Relaxed structures: CaCu2ZrS4

Biaxial strain was applied to CaCu2ZrS4 in the (100) plane. Positive strain is tensile. Indices refer to the conventional cell of the ordered crystal (Pc). The atoms and the rest of the lattice relaxed, so that the only stress is the imposed one.

CaCu2ZrS4 (Pc), relaxed in PBEsol (VASP):
{"group": "Pc", "cell": {"a": 6.278, "b": 6.775, "c": 6.507, "beta": 96.61}, "sites": [["Ca", "2a", 0.6939, 0.1978, 0.3005], ["Cu", "2a", 0.0865, 0.0984, 0.0577], ["Cu", "2a", 0.9068, 0.4191, 0.9561], ["S", "2a", 0.1103, 0.3722, 0.288], ["S", "2a", 0.4184, 0.0207, 0.9971], ["S", "2a", 0.5531, 0.4713, 0.9874], ["S", "2a", 0.9283, 0.1494, 0.7197], ["Zr", "2a", 0.3028, 0.2913, 0.6936]]}

CaCu2ZrS4 (Pc), +1.2% biaxial strain in the (100) plane, relaxed in PBEsol (VASP):
{"group": "Pc", "cell": {"a": 6.205, "b": 6.856, "c": 6.586, "beta": 96.62}, "sites": [["Ca", "2a", 0.6914, 0.2014, 0.2996], ["Cu", "2a", 0.0844, 0.0968, 0.0576], ["Cu", "2a", 0.9112, 0.418, 0.9557], ["S", "2a", 0.11, 0.3729, 0.2853], ["S", "2a", 0.4198, 0.019, 0.9982], ["S", "2a", 0.5527, 0.4701, 0.9876], ["S", "2a", 0.927, 0.1489, 0.721], ["Zr", "2a", 0.3035, 0.2902, 0.6951]]}

CaCu2ZrS4 (Pc), +2.4% biaxial strain in the (100) plane, relaxed in PBEsol (VASP):
{"group": "Pc", "cell": {"a": 6.132, "b": 6.938, "c": 6.664, "beta": 96.45}, "sites": [["Ca", "2a", 0.6881, 0.2051, 0.2981], ["Cu", "2a", 0.0817, 0.0947, 0.0565], ["Cu", "2a", 0.9161, 0.4177, 0.9562], ["S", "2a", 0.11, 0.3741, 0.2811], ["S", "2a", 0.4213, 0.017, 0.9995], ["S", "2a", 0.5522, 0.4693, 0.9882], ["S", "2a", 0.9256, 0.1485, 0.7224], ["Zr", "2a", 0.305, 0.289, 0.6981]]}

CaCu2ZrS4 (Pc), +3.6% biaxial strain in the (100) plane, relaxed in PBEsol (VASP):
{"group": "Pc", "cell": {"a": 6.055, "b": 7.019, "c": 6.742, "beta": 96.02}, "sites": [["Ca", "2a", 0.6842, 0.209, 0.2959], ["Cu", "2a", 0.0787, 0.0928, 0.0546], ["Cu", "2a", 0.9206, 0.4178, 0.9557], ["S", "2a", 0.1097, 0.3765, 0.2743], ["S", "2a", 0.4231, 0.015, 0.0012], ["S", "2a", 0.5516, 0.4696, 0.99], ["S", "2a", 0.9243, 0.1478, 0.724], ["Zr", "2a", 0.3077, 0.2878, 0.7042]]}

CaCu2ZrS4 (Pc), +3.6% biaxial strain in the (100) plane, other dimensions held, relaxed in PBEsol (VASP):
{"group": "Pc", "cell": {"a": 6.28, "b": 7.019, "c": 6.742, "beta": 96.85}, "sites": [["Ca", "2a", 0.6876, 0.2058, 0.2973], ["Cu", "2a", 0.0905, 0.0987, 0.0609], ["Cu", "2a", 0.9095, 0.4137, 0.952], ["S", "2a", 0.1026, 0.3785, 0.2787], ["S", "2a", 0.4217, 0.0078, 0.0061], ["S", "2a", 0.5498, 0.4658, 0.9822], ["S", "2a", 0.9366, 0.1447, 0.7251], ["Zr", "2a", 0.3017, 0.2892, 0.6977]]}
